Crystal record: Cd3Mg5 (Pmm2)

This crystal was built from Cd3Zn5 (Pmm2; itself made from Zn by substitution) by replacing Zn by Mg.

PBEsol: plane-wave DFT (VASP), gave the structure
PET-MAD-S 1.6: machine-learned potential, relaxed for itself

Computing times, on virtual CPUs of a shared server
Method | k-points | One run
PBEsol (VASP) | 13×4×7 | 3.3 min on 2 CPUs
PET-MAD-S 1.6 | n/a | under 1 s on 1 CPU
One run is the wall time to compute the 8-atom cell from scratch, at fixed geometry with those k-points, plus any analysis of its bands, orbitals and charges, which differs between methods.

The density of states is a broadened average over interpolated bands, and can be 20% or more from the value at the Fermi level itself.

The crystal is orthorhombic (Pmm2). Its primitive cell in fractional coordinates:
a, b, c = 3.231, 9.743, 5.409 Å; α, β, γ = 90°, 90°, 90°
Mg 0 0.2507 0.8292
Mg 0 0.7493 0.8292
Mg 0 0 0.1757
Mg 0.5 0.2577 0.3319
Mg 0.5 0.7423 0.3319
Cd 0.5 0 0.6669
Cd 0.5 0.5 0.671
Cd 0 0.5 0.1644

Method | Formation energy (eV/atom) | Volume per atom (Å³) | Bulk modulus (GPa) | Density of states at E_F (states/eV per atom)
PBEsol | −0.066 | 21.28 | n/a | 0.33
PET-MAD-S 1.6 | −0.059 | 21.43 | 46 | n/a

It has no band gap in PBEsol.

At 0 K, PET-MAD-S 1.6 finds no imaginary vibration in a supercell of 64 atoms.